Relaxed structures: WTe2

In WTe2, one Te atom in 16 was replaced by As, Sb or I. All runs used one cell of 24 atoms, in which the atoms and the lattice relaxed.

As substituting for Te in WTe2 (P63/mmc), 1 in 16, relaxed in r2SCAN+rVV10 (VASP):
{"group": "P3m1", "cell": {"a": 7.084, "c": 13.989}, "sites": [["As", "1a", 0, 0, 0.6313], ["Te", "1a", 0, 0, 0.8787], ["Te", "1c", "2/3", "1/3", 0.1254], ["Te", "1c", "2/3", "1/3", 0.3821], ["Te", "3d", 0.0001, 0.5, 0.8718], ["Te", "3d", 0.0022, 0.5011, 0.6175], ["Te", "3d", 0.1657, 0.3313, 0.3827], ["Te", "3d", 0.1671, 0.3341, 0.1249], ["W", "1a", 0, 0, 0.2533], ["W", "1c", "2/3", "1/3", 0.7438], ["W", "3d", 0.0008, 0.5004, 0.2544], ["W", "3d", 0.1608, 0.3216, 0.7438]]}

Sb substituting for Te in WTe2 (P63/mmc), 1 in 16, relaxed in r2SCAN+rVV10 (VASP):
{"group": "P3m1", "cell": {"a": 7.114, "c": 13.97}, "sites": [["Sb", "1a", 0, 0, 0.6164], ["Te", "1a", 0, 0, 0.8741], ["Te", "1c", "2/3", "1/3", 0.1256], ["Te", "1c", "2/3", "1/3", 0.3818], ["Te", "3d", 0.0008, 0.5004, 0.6187], ["Te", "3d", 0.1659, 0.3319, 0.3823], ["Te", "3d", 0.1668, 0.3336, 0.125], ["Te", "3d", 0.5006, 0.0012, 0.8747], ["W", "1a", 0, 0, 0.2537], ["W", "1c", "2/3", "1/3", 0.7454], ["W", "3d", 0.0007, 0.5004, 0.2543], ["W", "3d", 0.1665, 0.3329, 0.7459]]}

Sb substituting for Te in WTe2 (P63/mmc), 1 in 16, relaxed in rev-vdW-DF2 (VASP):
{"group": "P3m1", "cell": {"a": 7.092, "c": 13.846}, "sites": [["Sb", "1a", 0, 0, 0.6134], ["Te", "1a", 0, 0, 0.8775], ["Te", "1c", "2/3", "1/3", 0.1225], ["Te", "1c", "2/3", "1/3", 0.3841], ["Te", "3d", 0.0009, 0.5004, 0.6165], ["Te", "3d", 0.1659, 0.3318, 0.3847], ["Te", "3d", 0.1668, 0.3336, 0.1219], ["Te", "3d", 0.5004, 0.0009, 0.8778], ["W", "1a", 0, 0, 0.2533], ["W", "1c", "2/3", "1/3", 0.7459], ["W", "3d", 0.0008, 0.5004, 0.2538], ["W", "3d", 0.1662, 0.3323, 0.7464]]}

I substituting for Te in WTe2 (P63/mmc), 1 in 16, relaxed in r2SCAN+rVV10 (VASP):
{"group": "P3m1", "cell": {"a": 7.099, "c": 14.223}, "sites": [["I", "1a", 0, 0, 0.6276], ["Te", "1a", 0, 0, 0.8705], ["Te", "1c", "2/3", "1/3", 0.1238], ["Te", "1c", "2/3", "1/3", 0.3765], ["Te", "3d", 0.1665, 0.3331, 0.3767], ["Te", "3d", 0.1667, 0.3333, 0.1235], ["Te", "3d", 0.5007, 0.0013, 0.879], ["Te", "3d", 0.5014, 0.0029, 0.621], ["W", "1a", 0, 0, 0.25], ["W", "1c", "2/3", "1/3", 0.7501], ["W", "3d", 0.0003, 0.5002, 0.2502], ["W", "3d", 0.1768, 0.3535, 0.7501]]}

I substituting for Te in WTe2 (P63/mmc), 1 in 16, relaxed in rev-vdW-DF2 (VASP):
{"group": "P3m1", "cell": {"a": 7.065, "c": 14.113}, "sites": [["I", "1a", 0, 0, 0.624], ["Te", "1a", 0, 0, 0.8746], ["Te", "1c", "2/3", "1/3", 0.1211], ["Te", "1c", "2/3", "1/3", 0.3793], ["Te", "3d", 0.1665, 0.333, 0.3794], ["Te", "3d", 0.1667, 0.3334, 0.1207], ["Te", "3d", 0.5004, 0.0009, 0.8817], ["Te", "3d", 0.5012, 0.0024, 0.6182], ["W", "1a", 0, 0, 0.25], ["W", "1c", "2/3", "1/3", 0.75], ["W", "3d", 0.0002, 0.5001, 0.2502], ["W", "3d", 0.1746, 0.3493, 0.7501]]}
